Relaxed structures: Ni3N

The amount of P in Ni3N was varied, by putting it in place of one N atom in cells of 24 and 16 atoms. In each cell the atoms and the lattice relaxed.

Ni3N (P6322), relaxed in LDA (CP2K):
{"group": "P6_322", "cell": {"a": 4.503, "c": 4.183}, "sites": [["N", "2c", "1/3", "2/3", 0.25], ["Ni", "6g", 0, 0.3268, 0]]}

P substituting for N in Ni3N (P6322), 16.7% P, relaxed in r2SCAN (our DFT code):
{"group": "R32", "cell": {"a": 8.084, "c": 12.74}, "sites": [["N", "6c", 0, 0, 0.3322], ["N", "9e", 0, 0.6702, 0.5], ["Ni", "18f", 0.0825, 0.5315, 0.5822], ["Ni", "18f", 0.1088, 0.887, 0.2494], ["Ni", "18f", 0.1093, 0.2213, 0.5826], ["P", "3a", 0, 0, 0]]}

P substituting for N in Ni3N (P6322), 16.7% P, relaxed in PBEsol (our DFT code):
{"group": "R32", "cell": {"a": 8.039, "c": 12.735}, "sites": [["N", "6c", 0, 0, 0.3319], ["N", "9e", 0, 0.671, 0.5], ["Ni", "18f", 0.0822, 0.5325, 0.5821], ["Ni", "18f", 0.109, 0.2214, 0.5829], ["Ni", "18f", 0.1095, 0.8873, 0.2491], ["P", "3a", 0, 0, 0]]}

P substituting for N in Ni3N (P6322), 16.7% P, relaxed in SOGGA (VASP):
{"group": "R32", "cell": {"a": 8.016, "c": 12.715}, "sites": [["N", "6c", 0, 0, 0.3318], ["N", "9e", 0, 0.6712, 0.5], ["Ni", "18f", 0.0821, 0.5324, 0.582], ["Ni", "18f", 0.1087, 0.2216, 0.5829], ["Ni", "18f", 0.1098, 0.8875, 0.2491], ["P", "3a", 0, 0, 0]]}

P substituting for N in Ni3N (P6322), 16.7% P, relaxed in HSE06 (our DFT code):
{"group": "R32", "cell": {"a": 8.067, "c": 12.759}, "sites": [["N", "6c", 0, 0, 0.331], ["N", "9e", 0, 0.6713, 0.5], ["Ni", "18f", 0.0858, 0.537, 0.5815], ["Ni", "18f", 0.1064, 0.8864, 0.249], ["Ni", "18f", 0.1068, 0.8877, 0.5832], ["P", "3a", 0, 0, 0]]}

P substituting for N in Ni3N (P6322), 16.7% P, relaxed in LDA (CP2K):
{"group": "R32", "cell": {"a": 7.975, "c": 12.527}, "sites": [["N", "6c", 0, 0, 0.3322], ["N", "9e", 0, 0.6705, 0.5], ["Ni", "18f", 0.0803, 0.5297, 0.5827], ["Ni", "18f", 0.1078, 0.2219, 0.5824], ["Ni", "18f", 0.1101, 0.8873, 0.2493], ["P", "3a", 0, 0, 0]]}

P substituting for N in Ni3N (P6322), 25% P, relaxed in r2SCAN (our DFT code):
{"group": "P312", "cell": {"a": 4.694, "c": 8.551}, "sites": [["N", "1b", 0, 0, 0.5], ["N", "2i", "2/3", "1/3", 0.2622], ["Ni", "6l", 0.0025, 0.3322, 0.6212], ["Ni", "6l", 0.0092, 0.3839, 0.1332], ["P", "1a", 0, 0, 0]]}

P substituting for N in Ni3N (P6322), 25% P, relaxed in PBEsol (our DFT code):
{"group": "P312", "cell": {"a": 4.668, "c": 8.545}, "sites": [["N", "1b", 0, 0, 0.5], ["N", "2i", "2/3", "1/3", 0.2634], ["Ni", "6l", 0.0034, 0.3321, 0.6213], ["Ni", "6l", 0.008, 0.3855, 0.1333], ["P", "1a", 0, 0, 0]]}

P substituting for N in Ni3N (P6322), 25% P, relaxed in SOGGA (VASP):
{"group": "P312", "cell": {"a": 4.655, "c": 8.528}, "sites": [["N", "1b", 0, 0, 0.5], ["N", "2i", "2/3", "1/3", 0.2636], ["Ni", "6l", 0.0044, 0.3327, 0.6215], ["Ni", "6l", 0.008, 0.3861, 0.1332], ["P", "1a", 0, 0, 0]]}

P substituting for N in Ni3N (P6322), 25% P, relaxed in HSE06 (our DFT code):
{"group": "P312", "cell": {"a": 4.688, "c": 8.545}, "sites": [["N", "1b", 0, 0, 0.5], ["N", "2i", "2/3", "1/3", 0.2609], ["Ni", "6l", 0.0061, 0.3776, 0.1335], ["Ni", "6l", 0.3304, 0.0062, 0.6218], ["P", "1a", 0, 0, 0]]}

P substituting for N in Ni3N (P6322), 25% P, relaxed in LDA (CP2K):
{"group": "P312", "cell": {"a": 4.627, "c": 8.421}, "sites": [["N", "1b", 0, 0, 0.5], ["N", "2i", "2/3", "1/3", 0.264], ["Ni", "6l", 0.0065, 0.3348, 0.6211], ["Ni", "6l", 0.0095, 0.3885, 0.1331], ["P", "1a", 0, 0, 0]]}
